Relaxed structures: Sr3HfTiO7

Biaxial strain was applied to Sr3HfTiO7 in the (110) plane. Positive strain is tensile. The atoms and the rest of the lattice relaxed, so that the only stress is the imposed one.

Sr3HfTiO7 (I4mm), unstable to distortion according to a learned potential, relaxed in r2SCAN (VASP):
{"group": "I4mm", "cell": {"a": 4.018, "c": 20.576}, "sites": [["Hf", "2a", 0, 0, 0.9022], ["O", "2a", 0, 0, 0.004], ["O", "2a", 0, 0, 0.1927], ["O", "2a", 0, 0, 0.8011], ["O", "4b", 0, 0.5, 0.0973], ["O", "4b", 0, 0.5, 0.4034], ["Sr", "2a", 0, 0, 0.3121], ["Sr", "2a", 0, 0, 0.505], ["Sr", "2a", 0, 0, 0.6824], ["Ti", "2a", 0, 0, 0.0991]]}

Sr3HfTiO7 (I4mm), +0.75% biaxial strain in the (110) plane, relaxed in r2SCAN (VASP):
{"group": "Fmm2", "cell": {"a": 5.654, "b": 5.725, "c": 20.732}, "sites": [["Hf", "4a", 0, 0, 0.0976], ["O", "4a", 0, 0, 0.1985], ["O", "4a", 0, 0, 0.8079], ["O", "4a", 0, 0, 0.996], ["O", "8b", 0.25, 0.25, 0.0967], ["O", "8b", 0.25, 0.25, 0.4028], ["Sr", "4a", 0, 0, 0.3175], ["Sr", "4a", 0, 0, 0.4949], ["Sr", "4a", 0, 0, 0.6879], ["Ti", "4a", 0, 0, 0.901]]}

Sr3HfTiO7 (I4mm), +0.75% biaxial strain in the (110) plane, relaxed in PBEsol (Quantum ESPRESSO):
{"group": "Fmm2", "cell": {"a": 5.642, "b": 5.714, "c": 20.575}, "sites": [["Hf", "4a", 0, 0, 0.0981], ["O", "4a", 0, 0, 0.1997], ["O", "4a", 0, 0, 0.8073], ["O", "4a", 0, 0, 0.9956], ["O", "8b", 0.25, 0.25, 0.097], ["O", "8b", 0.25, 0.25, 0.4024], ["Sr", "4a", 0, 0, 0.3178], ["Sr", "4a", 0, 0, 0.4941], ["Sr", "4a", 0, 0, 0.6881], ["Ti", "4a", 0, 0, 0.9005]]}

Sr3HfTiO7 (I4mm), +1.5% biaxial strain in the (110) plane, relaxed in r2SCAN (VASP):
{"group": "Fmm2", "cell": {"a": 5.626, "b": 5.768, "c": 20.886}, "sites": [["Hf", "4a", 0, 0, 0.0974], ["O", "4a", 0, 0, 0.198], ["O", "4a", 0, 0, 0.8084], ["O", "4a", 0, 0, 0.996], ["O", "8b", 0.25, 0.25, 0.0967], ["O", "8b", 0.25, 0.25, 0.4028], ["Sr", "4a", 0, 0, 0.3174], ["Sr", "4a", 0, 0, 0.4947], ["Sr", "4a", 0, 0, 0.6879], ["Ti", "4a", 0, 0, 0.9012]]}

Sr3HfTiO7 (I4mm), +1.5% biaxial strain in the (110) plane, relaxed in PBEsol (Quantum ESPRESSO):
{"group": "Fmm2", "cell": {"a": 5.612, "b": 5.757, "c": 20.728}, "sites": [["Hf", "4a", 0, 0, 0.0979], ["O", "4a", 0, 0, 0.1993], ["O", "4a", 0, 0, 0.8078], ["O", "4a", 0, 0, 0.9956], ["O", "8b", 0.25, 0.25, 0.0971], ["O", "8b", 0.25, 0.25, 0.4025], ["Sr", "4a", 0, 0, 0.3176], ["Sr", "4a", 0, 0, 0.4939], ["Sr", "4a", 0, 0, 0.688], ["Ti", "4a", 0, 0, 0.9006]]}

Sr3HfTiO7 (I4mm), +2.25% biaxial strain in the (110) plane, relaxed in r2SCAN (VASP):
{"group": "Fmm2", "cell": {"a": 5.599, "b": 5.81, "c": 21.04}, "sites": [["Hf", "4a", 0, 0, 0.0972], ["O", "4a", 0, 0, 0.1975], ["O", "4a", 0, 0, 0.809], ["O", "4a", 0, 0, 0.996], ["O", "8b", 0.25, 0.25, 0.0967], ["O", "8b", 0.25, 0.25, 0.4029], ["Sr", "4a", 0, 0, 0.3174], ["Sr", "4a", 0, 0, 0.4945], ["Sr", "4a", 0, 0, 0.6877], ["Ti", "4a", 0, 0, 0.9013]]}

Sr3HfTiO7 (I4mm), +2.25% biaxial strain in the (110) plane, relaxed in PBEsol (Quantum ESPRESSO):
{"group": "Fmm2", "cell": {"a": 5.585, "b": 5.799, "c": 20.882}, "sites": [["Hf", "4a", 0, 0, 0.0977], ["O", "4a", 0, 0, 0.1988], ["O", "4a", 0, 0, 0.8084], ["O", "4a", 0, 0, 0.9956], ["O", "8b", 0.25, 0.25, 0.0972], ["O", "8b", 0.25, 0.25, 0.4026], ["Sr", "4a", 0, 0, 0.3175], ["Sr", "4a", 0, 0, 0.4936], ["Sr", "4a", 0, 0, 0.6879], ["Ti", "4a", 0, 0, 0.9008]]}

Sr3HfTiO7 (I4mm), +2.25% biaxial strain in the (110) plane, other dimensions held, relaxed in r2SCAN (VASP):
{"group": "Fmm2", "cell": {"a": 5.682, "b": 5.81, "c": 21.04}, "sites": [["Hf", "4a", 0, 0, 0.0972], ["O", "4a", 0, 0, 0.1974], ["O", "4a", 0, 0, 0.8093], ["O", "4a", 0, 0, 0.996], ["O", "8b", 0.25, 0.25, 0.0967], ["O", "8b", 0.25, 0.25, 0.403], ["Sr", "4a", 0, 0, 0.3177], ["Sr", "4a", 0, 0, 0.4943], ["Sr", "4a", 0, 0, 0.6873], ["Ti", "4a", 0, 0, 0.9013]]}

Sr3HfTiO7 (I4mm), +2.25% biaxial strain in the (110) plane, other dimensions held, relaxed in PBEsol (Quantum ESPRESSO):
{"group": "Fmm2", "cell": {"a": 5.672, "b": 5.799, "c": 20.882}, "sites": [["Hf", "4a", 0, 0, 0.0977], ["O", "4a", 0, 0, 0.1987], ["O", "4a", 0, 0, 0.8087], ["O", "4a", 0, 0, 0.9956], ["O", "8b", 0.25, 0.25, 0.0974], ["O", "8b", 0.25, 0.25, 0.4026], ["Sr", "4a", 0, 0, 0.3178], ["Sr", "4a", 0, 0, 0.4933], ["Sr", "4a", 0, 0, 0.6875], ["Ti", "4a", 0, 0, 0.9007]]}
